Crystal record: CaCuSbTe3 (P21/m)

This crystal was built from BaCuSbTe3 (P21/m) by replacing Ba by Ca.

The geometry is from HSE06 (VASP, 520 eV cutoff) under symmetry constraints. Values from r2SCAN (VASP), the machine-learned potential MACE-MPA-0 and PBEsol (VASP) follow a separate relaxation.

Computing times, on virtual CPUs of a shared Intel Xeon server
Method | k-points | One run
HSE06 (VASP) | 2×4×2 | 11 min on 16 CPUs
PBEsol (VASP) | 3×6×3 | 7.1 min on 1 CPU
r2SCAN (VASP) | 3×6×3 | 4.3 min on 6 CPUs
MACE-MPA-0 | n/a | under 1 s on 1 CPU
One run is the wall time to compute the 12-atom cell from scratch, at fixed geometry with those k-points, plus any analysis of its bands, orbitals and charges, which differs between methods. Semilocal runs correct the energies, forces and stresses of HSE06 (VASP) for a coarse k-mesh, and a single run's time leaves them out.

Spin-orbit coupling is left out of the properties listed below, though the crystal holds Sb and Te. The HSE06 k-mesh is coarse, which can put its gap about 0.05 eV off.

Property | HSE06 | r2SCAN | MACE-MPA-0 | PBEsol
Band gap (eV) | 1.13 | 0.68 | n/a | 0.55
Formation energy (eV/atom) | −0.654 | −0.637 | −0.582 | −0.548
Volume per atom (Å³) | 29.49 | 29.62 | 30.29 | 28.30
Bulk modulus (GPa) | n/a | n/a | 28 | n/a
Harmonic-mean electron mass (m_e) | n/a | 0.236 | n/a | 0.215

In HSE06 the gap is indirect; the valence edge is mainly Te p and Cu d.

At 0 K, MACE-MPA-0 finds no imaginary vibration in a supercell of 24 atoms.

The crystal is monoclinic (P21/m). Its primitive cell in extended XYZ format, in Å:
12
Lattice="9.02 0 0.1823 0 4.2704 0 -2.0105 0 9.1452" pbc="T T T"
Cu -0.525 3.203 5.222
Cu 7.534 1.068 4.105
Sb 5.687 3.203 1.502
Sb 1.323 1.068 7.825
Te -0.795 3.203 8.042
Te 7.804 1.068 1.285
Te 3.539 3.203 7.692
Te 3.471 1.068 1.635
Te 5.979 3.203 4.604
Te 1.03 1.068 4.724
Ca 1.008 3.203 2.32
Ca 6.001 1.068 7.007

Sb has 6 Te at 2.96 to 3.11 Å.